Relaxed structures: SrLa5In4

In SrLa5In4, one In atom in 16 (site 2 of 2) was replaced by Ga or Cd. All runs used one cell of 40 atoms, in which the atoms and the lattice relaxed.

SrLa5In4 (P4/mmm), relaxed in PBEsol:
{"group": "P4/mmm", "cell": {"a": 3.896, "c": 21.314}, "sites": [["In", "2g", 0, 0, 0.2252], ["In", "2g", 0, 0, 0.4091], ["La", "1d", 0.5, 0.5, 0.5], ["La", "2h", 0.5, 0.5, 0.1391], ["La", "2h", 0.5, 0.5, 0.3181], ["Sr", "1a", 0, 0, 0]]}

SrLa5In4 (P4/mmm), relaxed in r2SCAN+rVV10:
{"group": "P4/mmm", "cell": {"a": 3.929, "c": 21.938}, "sites": [["In", "2g", 0, 0, 0.229], ["In", "2g", 0, 0, 0.4105], ["La", "1d", 0.5, 0.5, 0.5], ["La", "2h", 0.5, 0.5, 0.1439], ["La", "2h", 0.5, 0.5, 0.321], ["Sr", "1a", 0, 0, 0]]}

Ga substituting for In (site 2 of 2) in SrLa5In4 (P4/mmm), 1 in 16, relaxed in r2SCAN:
{"group": "I4mm", "cell": {"a": 7.882, "c": 44.202}, "sites": [["Ga", "2a", 0, 0, 0.2053], ["In", "2a", 0, 0, 0.1138], ["In", "2a", 0, 0, 0.2959], ["In", "2a", 0, 0, 0.3843], ["In", "2a", 0, 0, 0.6174], ["In", "2a", 0, 0, 0.7055], ["In", "2a", 0, 0, 0.7919], ["In", "2a", 0, 0, 0.8854], ["In", "4b", 0, 0.5, 0.1157], ["In", "4b", 0, 0.5, 0.2054], ["In", "4b", 0, 0.5, 0.2938], ["In", "4b", 0, 0.5, 0.3848], ["La", "8c", 0.2445, 0.2445, 0.249], ["La", "8c", 0.2448, 0.2448, 0.1618], ["La", "8c", 0.2474, 0.2474, 0.8386], ["La", "8c", 0.2477, 0.2477, 0.5733], ["La", "8c", 0.2493, 0.2493, 0.4273], ["Sr", "2a", 0, 0, 0.0005], ["Sr", "2a", 0, 0, 0.5], ["Sr", "4b", 0, 0.5, 0.0002]]}

Ga substituting for In (site 2 of 2) in SrLa5In4 (P4/mmm), 1 in 16, relaxed in PBEsol:
{"group": "I4mm", "cell": {"a": 7.763, "c": 42.667}, "sites": [["Ga", "2a", 0, 0, 0.2045], ["In", "2a", 0, 0, 0.1115], ["In", "2a", 0, 0, 0.2968], ["In", "2a", 0, 0, 0.3863], ["In", "2a", 0, 0, 0.6154], ["In", "2a", 0, 0, 0.7048], ["In", "2a", 0, 0, 0.7926], ["In", "2a", 0, 0, 0.8878], ["In", "4b", 0, 0.5, 0.1135], ["In", "4b", 0, 0.5, 0.2046], ["In", "4b", 0, 0.5, 0.2946], ["In", "4b", 0, 0.5, 0.387], ["La", "8c", 0.2443, 0.2443, 0.2489], ["La", "8c", 0.2447, 0.2447, 0.1602], ["La", "8c", 0.2471, 0.2471, 0.8403], ["La", "8c", 0.2477, 0.2477, 0.5702], ["La", "8c", 0.2491, 0.2491, 0.4304], ["Sr", "2a", 0, 0, 0.0005], ["Sr", "2a", 0, 0, 0.5], ["Sr", "4b", 0, 0.5, 0.0002]]}

Ga substituting for In (site 2 of 2) in SrLa5In4 (P4/mmm), 1 in 16, relaxed in r2SCAN+rVV10:
{"group": "I4mm", "cell": {"a": 7.829, "c": 43.908}, "sites": [["Ga", "2a", 0, 0, 0.2052], ["In", "2a", 0, 0, 0.1134], ["In", "2a", 0, 0, 0.2961], ["In", "2a", 0, 0, 0.3845], ["In", "2a", 0, 0, 0.6172], ["In", "2a", 0, 0, 0.7054], ["In", "2a", 0, 0, 0.792], ["In", "2a", 0, 0, 0.8857], ["In", "4b", 0, 0.5, 0.1154], ["In", "4b", 0, 0.5, 0.2053], ["In", "4b", 0, 0.5, 0.294], ["In", "4b", 0, 0.5, 0.3851], ["La", "8c", 0.2444, 0.2444, 0.249], ["La", "8c", 0.2447, 0.2447, 0.1616], ["La", "8c", 0.2472, 0.2472, 0.8389], ["La", "8c", 0.2475, 0.2475, 0.5726], ["La", "8c", 0.2493, 0.2493, 0.428], ["Sr", "2a", 0, 0, 0.0005], ["Sr", "2a", 0, 0, 0.5], ["Sr", "4b", 0, 0.5, 0.0002]]}

Cd substituting for In (site 2 of 2) in SrLa5In4 (P4/mmm), 1 in 16, relaxed in r2SCAN:
{"group": "I4mm", "cell": {"a": 7.912, "c": 44.074}, "sites": [["Cd", "2a", 0, 0, 0.205], ["In", "2a", 0, 0, 0.1159], ["In", "2a", 0, 0, 0.2942], ["In", "2a", 0, 0, 0.3852], ["In", "2a", 0, 0, 0.6147], ["In", "2a", 0, 0, 0.7057], ["In", "2a", 0, 0, 0.7941], ["In", "2a", 0, 0, 0.8855], ["In", "4b", 0, 0.5, 0.1149], ["In", "4b", 0, 0.5, 0.2053], ["In", "4b", 0, 0.5, 0.2944], ["In", "4b", 0, 0.5, 0.3853], ["La", "8c", 0.2488, 0.2488, 0.2497], ["La", "8c", 0.2496, 0.2496, 0.0723], ["La", "8c", 0.2496, 0.2496, 0.6609], ["La", "8c", 0.2497, 0.2497, 0.8393], ["La", "8c", 0.2498, 0.2498, 0.4278], ["Sr", "2a", 0, 0, 0.5001], ["Sr", "2a", 0, 0, 0.9999], ["Sr", "4b", 0, 0.5, 0.0001]]}

Cd substituting for In (site 2 of 2) in SrLa5In4 (P4/mmm), 1 in 16, relaxed in PBEsol:
{"group": "I4mm", "cell": {"a": 7.798, "c": 42.541}, "sites": [["Cd", "2a", 0, 0, 0.204], ["In", "2a", 0, 0, 0.1136], ["In", "2a", 0, 0, 0.2955], ["In", "2a", 0, 0, 0.3869], ["In", "2a", 0, 0, 0.6128], ["In", "2a", 0, 0, 0.7051], ["In", "2a", 0, 0, 0.7944], ["In", "2a", 0, 0, 0.8877], ["In", "4b", 0, 0.5, 0.1129], ["In", "4b", 0, 0.5, 0.2045], ["In", "4b", 0, 0.5, 0.2951], ["In", "4b", 0, 0.5, 0.3873], ["La", "8c", 0.2479, 0.2479, 0.2496], ["La", "8c", 0.249, 0.249, 0.8408], ["La", "8c", 0.2495, 0.2495, 0.4304], ["La", "8c", 0.2498, 0.2498, 0.6593], ["La", "8c", 0.2498, 0.2498, 0.0697], ["Sr", "2a", 0, 0, 0.5002], ["Sr", "2a", 0, 0, 0.9999], ["Sr", "4b", 0, 0.5, 0.0001]]}

Cd substituting for In (site 2 of 2) in SrLa5In4 (P4/mmm), 1 in 16, relaxed in r2SCAN+rVV10:
{"group": "I4mm", "cell": {"a": 7.859, "c": 43.793}, "sites": [["Cd", "2a", 0, 0, 0.2049], ["In", "2a", 0, 0, 0.1155], ["In", "2a", 0, 0, 0.2942], ["In", "2a", 0, 0, 0.3855], ["In", "2a", 0, 0, 0.6146], ["In", "2a", 0, 0, 0.7056], ["In", "2a", 0, 0, 0.7941], ["In", "2a", 0, 0, 0.8857], ["In", "4b", 0, 0.5, 0.1147], ["In", "4b", 0, 0.5, 0.2052], ["In", "4b", 0, 0.5, 0.2944], ["In", "4b", 0, 0.5, 0.3855], ["La", "8c", 0.2487, 0.2487, 0.2497], ["La", "8c", 0.2497, 0.2497, 0.0718], ["La", "8c", 0.2497, 0.2497, 0.8395], ["La", "8c", 0.2499, 0.2499, 0.4283], ["La", "8c", 0.2499, 0.2499, 0.6607], ["Sr", "2a", 0, 0, 0.5], ["Sr", "2a", 0, 0, 0], ["Sr", "4b", 0, 0.5, 0.0001]]}
